LiH2I (P21/m)

This crystal was built from NaH2I (P21/m) by replacing Na by Li.

How was it computed?
Quantum ESPRESSO relaxed the cell in rev-vdW-DF2, with GBRV 1.5 ultrasoft PBE pseudopotentials, cutoffs of 45 Ry for the orbitals and 360 Ry for the density, and Gaussian smearing of 0.02 eV. That geometry also served for the hybrid HSE06+D3(BJ) (VASP) and the hybrid DSH (VASP).

Computing times, on virtual CPUs of a shared AMD EPYC server
Method | k-points | One run
rev-vdW-DF2 (Quantum ESPRESSO) | 6×6×3 | 3 min on 4 CPUs
HSE06+D3(BJ) (VASP) | 3×3×2 | not given
DSH (VASP) | 3×3×2 | not given
One run is the wall time to compute the 8-atom cell from scratch, at fixed geometry with those k-points, plus any analysis of its bands, orbitals and charges, which differs between methods. One run of DSH (VASP) leaves out the run for its permittivity.

The relaxed crystal lies within 0.1 Å of the higher symmetry Pmmn. In a test of crystals so near a higher symmetry, about one in twenty had stopped over 1 meV per atom short of its minimum. Relaxed with rev-vdW-DF2 (VASP) in place of rev-vdW-DF2 (Quantum ESPRESSO), this cell has a mean distance from the Na site to its 2 nearest neighbours of 2.75 Å in place of 2.82 Å, so its geometry is uncertain. The DSH k-mesh misses a band edge, which was reached by a step of 0.40 eV along the rev-vdW-DF2 bands. Spin-orbit coupling is left out of the properties listed below, though the crystal holds I. The formation energy's elemental references include the I2 molecule. DSH is the doubly screened hybrid on PBE, with full exact exchange at short range, a share 1/ε∞ at long range, and a range that follows from the valence electrons' density. By the cell's electronic permittivity in PBEsol, 1/ε∞ is 33.1%.

Where are the atoms?
data_LiH2I
_symmetry_space_group_name_H-M 'P21/m'
_symmetry_Int_Tables_number 11
_cell_length_a 4.124
_cell_length_b 4.138
_cell_length_c 9.48
_cell_angle_alpha 90
_cell_angle_beta 90.22
_cell_angle_gamma 90
loop_
_atom_site_label
_atom_site_fract_x
_atom_site_fract_y
_atom_site_fract_z
H1 0.247 0.1575 0.0756
Li1 0.2486 0.25 0.3707
I1 0.2517 0.25 0.6706

What is known of its stability?
At 0 K, rev-vdW-DF2 finds it unstable, with imaginary vibration at the zone centre (down to 98i cm⁻¹).

What does the calculation predict?
Property | Method and value
Band gap (eV) | rev-vdW-DF2 gives 4.71, HSE06+D3(BJ) gives 5.79, DSH gives 7.37
Formation energy (eV/atom) | rev-vdW-DF2 gives −0.718
Volume per atom (Å³) | rev-vdW-DF2 gives 20.22
Bulk modulus (GPa) | rev-vdW-DF2 gives 8

In rev-vdW-DF2 the gap is indirect; the valence edge is mainly I p. In VASP, rev-vdW-DF2 gives a volume per atom of 19.75 Å³. LDA in the program VASP has no result, as it relaxes the crystal to another structure. LDA in the program GPAW has no result, as it relaxes the crystal to another structure.